Relaxed structures: Ti3Ga2O

In Ti3Ga2O, one Ga atom in 8 was replaced by Al, Hg or Pb. All runs used one cell of 24 atoms, in which the atoms and the lattice relaxed.

Ti3Ga2O (P4132), relaxed in r2SCAN:
{"group": "P4_132", "cell": {"a": 6.823}, "sites": [["Ga", "8c", 0.0704, 0.0704, 0.0704], ["O", "4a", 0.125, 0.625, 0.875], ["Ti", "12d", 0.0431, 0.875, 0.7069]]}

Ti3Ga2O (P4132), relaxed in PBEsol:
{"group": "P4_132", "cell": {"a": 6.776}, "sites": [["Ga", "8c", 0.0696, 0.0696, 0.0696], ["O", "4a", 0.125, 0.625, 0.875], ["Ti", "12d", 0.0426, 0.875, 0.7074]]}

Ti3Ga2O (P4132), relaxed in HSE06:
{"group": "P4_132", "cell": {"a": 6.811}, "sites": [["Ga", "8c", 0.0704, 0.0704, 0.0704], ["O", "4a", 0.125, 0.625, 0.875], ["Ti", "12d", 0.0431, 0.875, 0.7069]]}

Al substituting for Ga in Ti3Ga2O (P4132), 1 in 8, relaxed in r2SCAN:
{"group": "R3", "cell": {"a": 9.653, "c": 11.842}, "sites": [["Al", "3a", 0, 0, 0.0721], ["Ga", "3a", 0, 0, 0.6794], ["Ga", "9b", 0.0475, 0.594, 0.7735], ["Ga", "9b", 0.1198, 0.7395, 0.3099], ["O", "3a", 0, 0, 0.3759], ["O", "9b", 0.0826, 0.4159, 0.5406], ["Ti", "9b", 0.0004, 0.8323, 0.8753], ["Ti", "9b", 0.0571, 0.1941, 0.487], ["Ti", "9b", 0.0852, 0.3344, 0.7078], ["Ti", "9b", 0.1935, 0.056, 0.2634]]}

Al substituting for Ga in Ti3Ga2O (P4132), 1 in 8, relaxed in PBEsol:
{"group": "R3", "cell": {"a": 9.588, "c": 11.76}, "sites": [["Al", "3a", 0, 0, 0.0711], ["Ga", "3a", 0, 0, 0.6801], ["Ga", "9b", 0.0468, 0.5929, 0.7733], ["Ga", "9b", 0.1203, 0.7405, 0.3102], ["O", "3a", 0, 0, 0.3757], ["O", "9b", 0.0828, 0.4161, 0.5408], ["Ti", "9b", 0.0003, 0.8327, 0.8751], ["Ti", "9b", 0.0569, 0.1943, 0.4867], ["Ti", "9b", 0.0845, 0.3341, 0.7078], ["Ti", "9b", 0.1937, 0.0558, 0.2638]]}

Al substituting for Ga in Ti3Ga2O (P4132), 1 in 8, relaxed in HSE06:
{"group": "R3", "cell": {"a": 9.635, "c": 11.816}, "sites": [["Al", "3a", 0, 0, 0.072], ["Ga", "3a", 0, 0, 0.6793], ["Ga", "9b", 0.0475, 0.5941, 0.7735], ["Ga", "9b", 0.1198, 0.7394, 0.3099], ["O", "3a", 0, 0, 0.3758], ["O", "9b", 0.0827, 0.416, 0.5407], ["Ti", "9b", 0.0003, 0.8322, 0.8753], ["Ti", "9b", 0.0569, 0.1941, 0.487], ["Ti", "9b", 0.0852, 0.3344, 0.7079], ["Ti", "9b", 0.1935, 0.056, 0.2633]]}

Hg substituting for Ga in Ti3Ga2O (P4132), 1 in 8, relaxed in r2SCAN:
{"group": "R3", "cell": {"a": 9.681, "c": 11.936}, "sites": [["Ga", "3a", 0, 0, 0.679], ["Ga", "9b", 0.0413, 0.5921, 0.7753], ["Ga", "9b", 0.1191, 0.7388, 0.3101], ["Hg", "3a", 0, 0, 0.0674], ["O", "3a", 0, 0, 0.3742], ["O", "9b", 0.0012, 0.2499, 0.876], ["Ti", "9b", 0.0027, 0.4187, 0.3753], ["Ti", "9b", 0.0556, 0.1942, 0.4866], ["Ti", "9b", 0.1656, 0.668, 0.5373], ["Ti", "9b", 0.1934, 0.4701, 0.9325]]}

Hg substituting for Ga in Ti3Ga2O (P4132), 1 in 8, relaxed in PBEsol:
{"group": "R3", "cell": {"a": 9.613, "c": 11.853}, "sites": [["Ga", "3a", 0, 0, 0.6798], ["Ga", "9b", 0.0406, 0.5911, 0.7749], ["Ga", "9b", 0.1198, 0.7399, 0.3102], ["Hg", "3a", 0, 0, 0.0674], ["O", "3a", 0, 0, 0.3743], ["O", "9b", 0.001, 0.2499, 0.8759], ["Ti", "9b", 0.0023, 0.418, 0.3754], ["Ti", "9b", 0.0554, 0.1943, 0.4863], ["Ti", "9b", 0.1661, 0.6679, 0.5375], ["Ti", "9b", 0.193, 0.47, 0.9326]]}

Hg substituting for Ga in Ti3Ga2O (P4132), 1 in 8, relaxed in HSE06:
{"group": "R3", "cell": {"a": 9.662, "c": 11.915}, "sites": [["Ga", "3a", 0, 0, 0.6789], ["Ga", "9b", 0.0419, 0.5925, 0.7753], ["Ga", "9b", 0.1189, 0.7386, 0.3101], ["Hg", "3a", 0, 0, 0.0677], ["O", "3a", 0, 0, 0.3742], ["O", "9b", 0.0012, 0.25, 0.8759], ["Ti", "9b", 0.0027, 0.4187, 0.3752], ["Ti", "9b", 0.0556, 0.1942, 0.4866], ["Ti", "9b", 0.1656, 0.6677, 0.5375], ["Ti", "9b", 0.1934, 0.4702, 0.9325]]}

Pb substituting for Ga in Ti3Ga2O (P4132), 1 in 8, relaxed in r2SCAN:
{"group": "R3", "cell": {"a": 9.743, "c": 11.935}, "sites": [["Ga", "3a", 0, 0, 0.6791], ["Ga", "9b", 0.0311, 0.5896, 0.7753], ["Ga", "9b", 0.122, 0.7402, 0.3101], ["O", "3a", 0, 0, 0.3746], ["O", "9b", 0.0006, 0.2496, 0.8756], ["Pb", "3a", 0, 0, 0.0687], ["Ti", "9b", 0.0047, 0.4204, 0.3753], ["Ti", "9b", 0.0545, 0.1936, 0.4872], ["Ti", "9b", 0.1638, 0.6685, 0.5376], ["Ti", "9b", 0.194, 0.4699, 0.9314]]}

Pb substituting for Ga in Ti3Ga2O (P4132), 1 in 8, relaxed in PBEsol:
{"group": "R3", "cell": {"a": 9.671, "c": 11.857}, "sites": [["Ga", "3a", 0, 0, 0.6799], ["Ga", "9b", 0.0306, 0.5886, 0.775], ["Ga", "9b", 0.1225, 0.7412, 0.3103], ["O", "3a", 0, 0, 0.3748], ["O", "9b", 0.0005, 0.2495, 0.8756], ["Pb", "3a", 0, 0, 0.0685], ["Ti", "9b", 0.0043, 0.4194, 0.3753], ["Ti", "9b", 0.0544, 0.1939, 0.4868], ["Ti", "9b", 0.1644, 0.6684, 0.5376], ["Ti", "9b", 0.1935, 0.4698, 0.9318]]}

Pb substituting for Ga in Ti3Ga2O (P4132), 1 in 8, relaxed in HSE06:
{"group": "R3", "cell": {"a": 9.719, "c": 11.905}, "sites": [["Ga", "3a", 0, 0, 0.6794], ["Ga", "9b", 0.0317, 0.5896, 0.7752], ["Ga", "9b", 0.1222, 0.7404, 0.3102], ["O", "3a", 0, 0, 0.3746], ["O", "9b", 0.0005, 0.2498, 0.8754], ["Pb", "3a", 0, 0, 0.0687], ["Ti", "9b", 0.0043, 0.4204, 0.3752], ["Ti", "9b", 0.0548, 0.1935, 0.4873], ["Ti", "9b", 0.1636, 0.6681, 0.5381], ["Ti", "9b", 0.1945, 0.4702, 0.9311]]}
